Orthorhombic RhFe3 from first principles

This crystal was derived from RhNi3 (Pmmn) by replacing Ni by Fe. Relaxed with PBEsol (VASP) in place of PBEsol (our DFT code), this cell has proportions that differ by 2%, so its geometry is uncertain.

Our DFT code relaxed the cell in PBEsol, with our DFT code's soft PAW datasets, plane waves to 420 eV, Gaussian smearing of 0.1 eV. A copy was also relaxed with the hybrid HSEsol (our DFT code) and the machine-learned potential MACE-MPA-0.

Computing times, on virtual CPUs of a shared AMD EPYC server
Method | k-points | One run
PBEsol (our DFT code) | 9×7×9 | 1.7 min on 1 CPU
MS-B86bl (VASP) | 9×7×9 | not given
r2SCAN (our DFT code) | 9×7×9 | 95 s on 1 CPU
HSEsol (our DFT code) | 7×6×7 | 71 s on 12 CPUs
MACE-MPA-0 | n/a | under 1 s on 1 CPU
PBEsol+DMFT (w2dynamics) | 8×8×8 | not given
One run is the wall time to compute the 8-atom cell from scratch, at fixed geometry with those k-points, plus any analysis of its bands, orbitals and charges, which differs between methods. DMFT's k-points and times are for primitive cells, which can have fewer atoms, and one run covers its bands and all the iterations of its loop.

HSEsol tends to make a metal's bands too wide and its moments too large, so a GGA is often nearer to measurement. HSEsol is HSE06's screened hybrid on PBEsol in place of PBE. The density of states is a broadened average over interpolated bands, and can be 20% or more from the value at the Fermi level itself. Bulk RhFe3 was computed with parallel spins. At its relaxed geometry under PBEsol, the lower of two antiparallel starts ends within 15 meV per magnetic atom, so the true order is left open.

The crystal is orthorhombic (Pmmn). Its primitive cell in extended XYZ format, in Å:
8
Lattice="4.0064 0 0 0 4.9961 0 0 0 4.4374" pbc="T T T"
Fe 2.003 2.498 0.798
Fe 0 0 3.64
Fe 2.003 1.249 2.908
Fe 0 1.25 1.529
Fe 2.003 3.748 2.908
Fe 0 3.747 1.529
Rh 2.003 0 0.694
Rh 0 2.498 3.744

Property | Method and value
Formation energy (eV/atom) | MACE-MPA-0 gives 0.085
Spin moment per atom (μB) | HSEsol gives 2.56
Volume per atom (Å³) | MACE-MPA-0 gives 12.83
Density of states at E_F (states/eV per atom) | HSEsol gives 0.49

MS-B86bl in the program VASP disagrees on the density of states at E_F, giving 1.60 states/eV per atom. LDA in the program VASP disagrees on the density of states at E_F, giving 1.38 states/eV per atom. The hybrid HSE06 in our DFT code has no result, as its relaxation didn't settle in 14 steps. Dynamical mean-field theory (PBEsol+DMFT in w2dynamics; U = 6.6 eV and J = 0.82 eV on Fe d; U = 4.5 eV and J = 0.67 eV on Rh d) describes the paramagnet at 600 K. Such results depend on U and J. The paramagnet is a Fermi liquid. It has a mass enhancement of 1.9 and unscreened d moments of up to 0.7 μB.

At 0 K, PBEsol finds no imaginary vibration at the zone centre, though r2SCAN in our DFT code finds it unstable, with imaginary vibration at the zone centre (down to 64i cm⁻¹).